Relaxed structures: Sn3Bi6SbAs2

In Sn3Bi6SbAs2, every Sn atom was replaced by Ge or In. Each began in the structure of Sn3Bi6SbAs2, and the atoms and the lattice relaxed within its symmetry.

Sn3Bi6SbAs2 (C2/m), unstable to distortion according to a learned potential, relaxed in vdW-DF2 (VASP):
{"group": "C2/m", "cell": {"a": 8.034, "b": 13.775, "c": 7.949, "beta": 108.87}, "sites": [["As", "4h", 0, 0.1698, 0.5], ["Bi", "4i", 0.233, 0, 0.7347], ["Bi", "8j", 0.2474, 0.1727, 0.2601], ["Sb", "2d", 0, 0.5, 0.5], ["Sn", "2a", 0, 0, 0], ["Sn", "4g", 0, 0.3399, 0]]}

Ge3Bi6SbAs2 (C2/m), unstable to distortion according to a learned potential, relaxed in PBEsol (GPAW):
{"group": "C2/m", "cell": {"a": 7.439, "b": 12.603, "c": 7.245, "beta": 109.04}, "sites": [["As", "4h", 0, 0.1687, 0.5], ["Bi", "4i", 0.2384, 0, 0.7531], ["Bi", "8j", 0.2398, 0.1725, 0.2386], ["Ge", "2a", 0, 0, 0], ["Ge", "4g", 0, 0.3408, 0], ["Sb", "2d", 0, 0.5, 0.5]]}

Ge3Bi6SbAs2 (C2/m), unstable to distortion according to a learned potential, relaxed in vdW-DF2 (VASP):
{"group": "C2/m", "cell": {"a": 7.839, "b": 13.406, "c": 7.71, "beta": 109.03}, "sites": [["As", "4h", 0, 0.1681, 0.5], ["Bi", "4i", 0.239, 0, 0.752], ["Bi", "8j", 0.2415, 0.1723, 0.2426], ["Ge", "2a", 0, 0, 0], ["Ge", "4g", 0, 0.339, 0], ["Sb", "2d", 0, 0.5, 0.5]]}

In3Bi6SbAs2 (C2/m), relaxed in PBEsol (GPAW):
{"group": "C2/m", "cell": {"a": 7.263, "b": 12.788, "c": 7.849, "beta": 108.68}, "sites": [["As", "4h", 0, 0.1703, 0.5], ["Bi", "4i", 0.2285, 0, 0.7315], ["Bi", "8j", 0.244, 0.1737, 0.2573], ["In", "2a", 0, 0, 0], ["In", "4g", 0, 0.3446, 0], ["Sb", "2d", 0, 0.5, 0.5]]}

In3Bi6SbAs2 (C2/m), relaxed in vdW-DF2 (VASP):
{"group": "C2/m", "cell": {"a": 7.769, "b": 13.623, "c": 8.317, "beta": 108.91}, "sites": [["As", "4h", 0, 0.1715, 0.5], ["Bi", "4i", 0.2325, 0, 0.7337], ["Bi", "8j", 0.2477, 0.1741, 0.2654], ["In", "2a", 0, 0, 0], ["In", "4g", 0, 0.3415, 0], ["Sb", "2d", 0, 0.5, 0.5]]}

Ge3Bi6SbAs2 (C2/m), held on the lattice of Sn3Bi6SbAs2, relaxed in r2SCAN (VASP):
{"group": "C2/m", "cell": {"a": 7.69, "b": 13.139, "c": 7.537, "beta": 109.1}, "sites": [["As", "4h", 0, 0.1676, 0.5], ["Bi", "4i", 0.2402, 0, 0.7548], ["Bi", "8j", 0.2405, 0.1723, 0.2406], ["Ge", "2a", 0, 0, 0], ["Ge", "4g", 0, 0.3383, 0], ["Sb", "2d", 0, 0.5, 0.5]]}

Ge3Bi6SbAs2 (C2/m), held on the lattice of Sn3Bi6SbAs2, relaxed in PBEsol (GPAW):
{"group": "C2/m", "cell": {"a": 7.644, "b": 12.977, "c": 7.453, "beta": 108.99}, "sites": [["As", "4h", 0, 0.168, 0.5], ["Bi", "4i", 0.2384, 0, 0.7528], ["Bi", "8j", 0.2403, 0.1728, 0.2407], ["Ge", "2a", 0, 0, 0], ["Ge", "4g", 0, 0.3399, 0], ["Sb", "2d", 0, 0.5, 0.5]]}

Ge3Bi6SbAs2 (C2/m), held on the lattice of Sn3Bi6SbAs2, relaxed in vdW-DF2 (VASP):
{"group": "C2/m", "cell": {"a": 8.035, "b": 13.775, "c": 7.95, "beta": 108.87}, "sites": [["As", "4h", 0, 0.1669, 0.5], ["Bi", "4i", 0.2372, 0, 0.7496], ["Bi", "8j", 0.2422, 0.1725, 0.2456], ["Ge", "2a", 0, 0, 0], ["Ge", "4g", 0, 0.337, 0], ["Sb", "2d", 0, 0.5, 0.5]]}
